Computed properties of LuCoZn (Imma)

This crystal was modelled from ScCoZn (Imma) by replacing Sc by Lu.

How was it computed?
PBEsol: plane-wave DFT (our DFT code), gave the structure
HSE06: hybrid DFT (our DFT code), relaxed for itself
PET-OMat-S: machine-learned potential, relaxed for itself
MGGAC: meta-GGA DFT (VASP), at the PBEsol geometry

Computing times, on virtual CPUs of a shared AMD EPYC server
Method | k-points | One run
PBEsol (our DFT code) | 9×9×9 | 1.7 min on 1 CPU
MGGAC (VASP) | 9×9×9 | not given
r2SCAN (our DFT code) | 9×9×9 | 84 s on 1 CPU
HSE06 (our DFT code) | 7×7×7 | 65 s on 6 CPUs
PET-OMat-S | n/a | under 1 s on 1 CPU
One run is the wall time to compute the 6-atom cell from scratch, at fixed geometry with those k-points, plus any analysis of its bands, orbitals and charges, which differs between methods.

The properties listed below are for a state with no moment on Co. HSE06 tends to make a metal's bands too wide and its moments too large, so a GGA is often nearer to measurement. MGGAC is a meta-GGA whose exchange comes from a model hole and depends on the kinetic energy density alone. The density of states is a broadened average over interpolated bands, and can be 20% or more from the value at the Fermi level itself.

Where are the atoms?
data_LuCoZn
_symmetry_space_group_name_H-M 'Imma'
_symmetry_Int_Tables_number 74
_cell_length_a 5.093
_cell_length_b 5.226
_cell_length_c 6.887
_cell_angle_alpha 90
_cell_angle_beta 90
_cell_angle_gamma 90
loop_
_atom_site_label
_atom_site_fract_x
_atom_site_fract_y
_atom_site_fract_z
Lu1 0 0.25 0.6354
Co1 0 0 0
Zn1 0.25 0.25 0.25

What does the calculation predict?
Property | PBEsol | HSE06 | PET-OMat-S | MGGAC
Formation energy (eV/atom) | −0.296 | 0.002 | −0.283 | n/a
Volume per atom (Å³) | 15.28 | 16.00 | 16.12 | n/a
Bulk modulus (GPa) | 122 | 106 | 102 | n/a
Density of states at E_F (states/eV per atom) | 0.65 | 0.37 | n/a | 0.56
Shear modulus (GPa) | 56 | 31 | 41 | n/a
Debye temperature from elasticity (K) | 304 | 232 | 263 | n/a
Highest phonon at Γ (cm⁻¹) | 283 | 274 | 268 | n/a

It has no band gap in PBEsol, and the states at the Fermi level are mainly Co d and Lu d. It has none in HSE06 either.

What is known of its stability?
At 0 K, PBEsol finds no imaginary vibration at the zone centre.